Relaxed structures: NbRuCo

Films of NbRuCo were cut with (10-10) or (11-20) faces. Each has the bulk's composition, and bare surfaces. The in-plane lattice was held at the bulk's, and all atoms relaxed.

The (10-10) surface of NbRuCo (P63/mmc), 14.5 Å film, spin-polarized, relaxed in r2SCAN (doubtful):
24
Lattice="4.2164 0 0 0 5.307 0 0 0 26.334" pbc="T T F"
Co 0 3.98 6.511
Nb 0 1.327 6.652
Ru 2.108 2.665 7.686
Ru 2.108 5.296 7.686
Co 0 1.327 8.9
Nb 0 3.98 8.892
Nb 2.108 1.327 10.124
Co 2.108 3.98 10.098
Ru 0 0 11.337
Ru 0 2.653 11.337
Nb 2.108 3.98 12.544
Co 2.108 1.327 12.557
Nb 0 1.327 13.79
Co 0 3.98 13.777
Ru 2.108 0 14.997
Ru 2.108 2.654 14.997
Co 0 1.327 16.236
Nb 0 3.98 16.21
Nb 2.108 1.327 17.442
Co 2.108 3.98 17.434
Ru 0 0.011 18.648
Ru 0 2.642 18.648
Nb 2.108 3.98 19.682
Co 2.108 1.327 19.823

The (10-10) surface of NbRuCo (P63/mmc), 14.5 Å film, spin-polarized, relaxed in PBEsol:
24
Lattice="4.1998 0 0 0 5.2691 0 0 0 26.334" pbc="T T F"
Co 0 3.952 6.597
Nb 0 1.317 6.68
Ru 2.1 2.646 7.716
Ru 2.1 5.258 7.716
Co 0 1.317 8.929
Nb 0 3.952 8.91
Nb 2.1 1.317 10.142
Co 2.1 3.952 10.131
Ru 0 2.639 11.351
Ru 0 5.265 11.351
Co 2.1 1.317 12.565
Nb 2.1 3.952 12.554
Nb 0 1.317 13.78
Co 0 3.952 13.769
Ru 2.1 0.004 14.983
Ru 2.1 2.63 14.983
Co 0 1.317 16.203
Nb 0 3.952 16.192
Nb 2.1 1.317 17.424
Co 2.1 3.952 17.405
Ru 0 0.011 18.618
Ru 0 2.623 18.618
Co 2.1 1.317 19.737
Nb 2.1 3.952 19.654

The (11-20) surface of NbRuCo (P63/mmc), 8.4 Å film, relaxed in r2SCAN:
24
Lattice="5.307 0 0 0 7.303 0 0 0 19.2987" pbc="T T F"
Nb 3.98 1.19 6.548
Co 1.327 1.308 6.513
Co 3.98 5.995 6.513
Nb 1.327 6.113 6.548
Ru 0 3.652 6.641
Ru 2.653 3.652 6.641
Ru 0 0 8.542
Ru 2.653 0 8.542
Co 3.98 2.366 8.599
Nb 1.327 2.457 8.577
Nb 3.98 4.847 8.577
Co 1.327 4.937 8.599
Nb 3.98 1.195 10.722
Co 1.327 1.286 10.699
Co 3.98 6.017 10.699
Nb 1.327 6.108 10.722
Ru 0 3.652 10.757
Ru 2.653 3.652 10.757
Ru 0 0 12.657
Ru 2.653 0 12.657
Co 3.98 2.344 12.785
Nb 1.327 2.462 12.751
Nb 3.98 4.841 12.751
Co 1.327 4.959 12.785

The (11-20) surface of NbRuCo (P63/mmc), 8.4 Å film, relaxed in PBEsol:
24
Lattice="5.2691 0 0 0 7.2742 0 0 0 19.2987" pbc="T T F"
Nb 3.952 1.188 6.548
Co 1.317 1.302 6.526
Co 3.952 5.972 6.526
Nb 1.317 6.086 6.548
Ru 0 3.637 6.654
Ru 2.635 3.637 6.654
Ru 0 0 8.544
Ru 2.635 0 8.544
Nb 1.317 2.445 8.588
Co 3.952 2.357 8.6
Nb 3.952 4.829 8.588
Co 1.317 4.917 8.6
Nb 3.952 1.192 10.71
Co 1.317 1.28 10.698
Co 3.952 5.995 10.698
Nb 1.317 6.082 10.71
Ru 0 3.637 10.755
Ru 2.635 3.637 10.755
Ru 0 0 12.645
Ru 2.635 0 12.645
Co 3.952 2.335 12.772
Nb 1.317 2.449 12.75
Nb 3.952 4.825 12.75
Co 1.317 4.939 12.772
